Relaxed structures: Cd3Hg3Zn2Se8

One point defect at a time was put into Cd3Hg3Zn2Se8: Zn vacancy (site 1 of 2); Se vacancy (next to 3 Hg and 1 Zn); Hg vacancy (site 1 of 2). The perfect cell has 32 atoms. Its lattice was held, and the atoms relaxed.

A neutral Zn vacancy (site 1 of 2) in Cd3Hg3Zn2Se8 (Cmm2), 32-atom cell, relaxed in r2SCAN:
{"group": "Imm2", "cell": {"a": 8.53, "b": 8.534, "c": 24.112}, "sites": [["Cd", "2b", 0, 0.5, 0.2507], ["Cd", "2b", 0, 0.5, 0.7507], ["Cd", "8e", 0.2436, 0.2509, 0.3776], ["Hg", "2b", 0, 0.5, 0.0069], ["Hg", "2b", 0, 0.5, 0.4869], ["Hg", "8e", 0.2483, 0.259, 0.1222], ["Se", "4c", 0.2248, 0, 0.5556], ["Se", "4c", 0.2378, 0, 0.8105], ["Se", "4c", 0.2379, 0, 0.3105], ["Se", "4c", 0.2415, 0, 0.0582], ["Se", "4d", 0, 0.2228, 0.4438], ["Se", "4d", 0, 0.2369, 0.1908], ["Se", "4d", 0, 0.2377, 0.6911], ["Se", "4d", 0, 0.2384, 0.9413], ["Zn", "2a", 0, 0, 0.0007], ["Zn", "2a", 0, 0, 0.2514], ["Zn", "2a", 0, 0, 0.7506]]}

A neutral Zn vacancy (site 1 of 2) in Cd3Hg3Zn2Se8 (Cmm2), 32-atom cell, relaxed in PBEsol:
{"group": "Imm2", "cell": {"a": 8.466, "b": 8.467, "c": 23.938}, "sites": [["Cd", "2b", 0, 0.5, 0.2507], ["Cd", "2b", 0, 0.5, 0.751], ["Cd", "8e", 0.242, 0.2506, 0.378], ["Hg", "2b", 0, 0.5, 0.0069], ["Hg", "2b", 0, 0.5, 0.4879], ["Hg", "8e", 0.249, 0.2601, 0.1218], ["Se", "4c", 0.2219, 0, 0.5542], ["Se", "4c", 0.2376, 0, 0.3106], ["Se", "4c", 0.2387, 0, 0.811], ["Se", "4c", 0.2421, 0, 0.0582], ["Se", "4d", 0, 0.2201, 0.4452], ["Se", "4d", 0, 0.2379, 0.6909], ["Se", "4d", 0, 0.238, 0.1901], ["Se", "4d", 0, 0.2392, 0.9411], ["Zn", "2a", 0, 0, 0.0005], ["Zn", "2a", 0, 0, 0.2508], ["Zn", "2a", 0, 0, 0.751]]}

A neutral Se vacancy (next to 3 Hg and 1 Zn) in Cd3Hg3Zn2Se8 (Cmm2), 32-atom cell, relaxed in r2SCAN:
31
Lattice="8.5303 0 0 0 -8.5337 0 -4.2651 4.2668 -12.0558" pbc="T T T"
Zn 0.127 0 -11.998
Zn -3.68 -4.267 -11.645
Se 0.101 -2.175 -10.801
Se 0.101 2.175 -10.801
Se 4.27 -2.195 -10.587
Se 4.27 2.195 -10.587
Cd -2.009 -2.143 -9.127
Cd -2.009 2.143 -9.127
Cd 2.075 -2.198 -9.014
Cd 2.075 2.198 -9.014
Se -2.267 -4.267 -7.493
Se -2.009 0 -7.535
Se 1.94 0 -7.482
Se 2.113 -4.267 -7.317
Cd 4.228 0 -6.118
Zn 4.249 -4.267 -6.006
Zn -0.053 0 -5.98
Cd -0.179 -4.267 -5.843
Se 4.215 -6.334 -4.613
Se 4.215 -2.199 -4.613
Se -0.221 -6.57 -4.45
Se -0.221 -1.963 -4.45
Hg 2.037 -6.385 -3.037
Hg 2.037 -2.149 -3.037
Hg 6.164 -6.918 -2.738
Hg 6.164 -1.615 -2.738
Se 6.224 -4.267 -1.588
Se 2.298 -4.267 -1.408
Se 2.129 0 -1.411
Hg 4.886 0 -0.667
Hg -0.068 -4.267 -0.247

A neutral Se vacancy (next to 3 Hg and 1 Zn) in Cd3Hg3Zn2Se8 (Cmm2), 32-atom cell, relaxed in PBEsol:
31
Lattice="8.4655 0 0 0 -8.4673 0 -4.2328 4.2337 -11.9691" pbc="T T T"
Zn 0.129 0 -11.934
Zn -3.649 -4.234 -11.566
Se 0.105 -2.163 -10.732
Se 0.105 2.163 -10.732
Se 4.237 -2.169 -10.504
Se 4.237 2.169 -10.504
Cd -1.989 -2.129 -9.066
Cd -1.989 2.129 -9.066
Cd 2.056 -2.183 -8.947
Cd 2.056 2.183 -8.947
Se -1.989 0 -7.488
Se -2.244 -4.234 -7.444
Se 1.93 0 -7.432
Se 2.093 -4.234 -7.261
Cd 4.201 0 -6.079
Zn 4.222 -4.234 -5.962
Zn -0.048 0 -5.933
Cd -0.179 -4.234 -5.795
Se 4.188 -6.29 -4.576
Se 4.188 -2.178 -4.576
Se -0.226 -6.518 -4.409
Se -0.226 -1.95 -4.409
Hg 2.02 -6.33 -3.022
Hg 2.02 -2.137 -3.022
Hg 6.111 -6.883 -2.708
Hg 6.111 -1.584 -2.708
Se 6.184 -4.234 -1.6
Se 2.27 -4.234 -1.401
Se 2.128 0 -1.413
Hg 4.822 0 -0.64
Hg -0.078 -4.234 -0.219

A neutral Hg vacancy (site 1 of 2) in Cd3Hg3Zn2Se8 (Cmm2), 32-atom cell, relaxed in r2SCAN:
{"group": "Imm2", "cell": {"a": 8.53, "b": 8.534, "c": 24.112}, "sites": [["Cd", "2b", 0, 0.5, 0.2519], ["Cd", "2b", 0, 0.5, 0.7492], ["Cd", "8e", 0.2383, 0.2512, 0.8785], ["Hg", "2b", 0, 0.5, 0.5003], ["Hg", "8e", 0.2484, 0.2652, 0.1211], ["Se", "4c", 0.2347, 0, 0.0598], ["Se", "4c", 0.236, 0, 0.8113], ["Se", "4c", 0.2395, 0, 0.3104], ["Se", "4c", 0.2475, 0.5, 0.0511], ["Se", "4d", 0, 0.2353, 0.6897], ["Se", "4d", 0, 0.236, 0.4398], ["Se", "4d", 0, 0.2382, 0.1909], ["Se", "4d", 0, 0.2516, 0.9475], ["Zn", "2a", 0, 0, 0.2512], ["Zn", "2a", 0, 0, 0.5017], ["Zn", "2a", 0, 0, 0.7509], ["Zn", "2a", 0, 0, 0.9958]]}

A neutral Hg vacancy (site 1 of 2) in Cd3Hg3Zn2Se8 (Cmm2), 32-atom cell, relaxed in PBEsol:
{"group": "Imm2", "cell": {"a": 8.466, "b": 8.467, "c": 23.938}, "sites": [["Cd", "2b", 0, 0.5, 0.2521], ["Cd", "2b", 0, 0.5, 0.7491], ["Cd", "8e", 0.2371, 0.2513, 0.8788], ["Hg", "2b", 0, 0.5, 0.4997], ["Hg", "8e", 0.2485, 0.2651, 0.1209], ["Se", "4c", 0.235, 0, 0.0595], ["Se", "4c", 0.236, 0, 0.8118], ["Se", "4c", 0.24, 0, 0.3106], ["Se", "4c", 0.2438, 0.5, 0.0504], ["Se", "4d", 0, 0.2356, 0.4398], ["Se", "4d", 0, 0.2356, 0.6892], ["Se", "4d", 0, 0.2389, 0.1907], ["Se", "4d", 0, 0.2561, 0.9487], ["Zn", "2a", 0, 0, 0.2512], ["Zn", "2a", 0, 0, 0.5026], ["Zn", "2a", 0, 0, 0.7509], ["Zn", "2a", 0, 0, 0.9949]]}
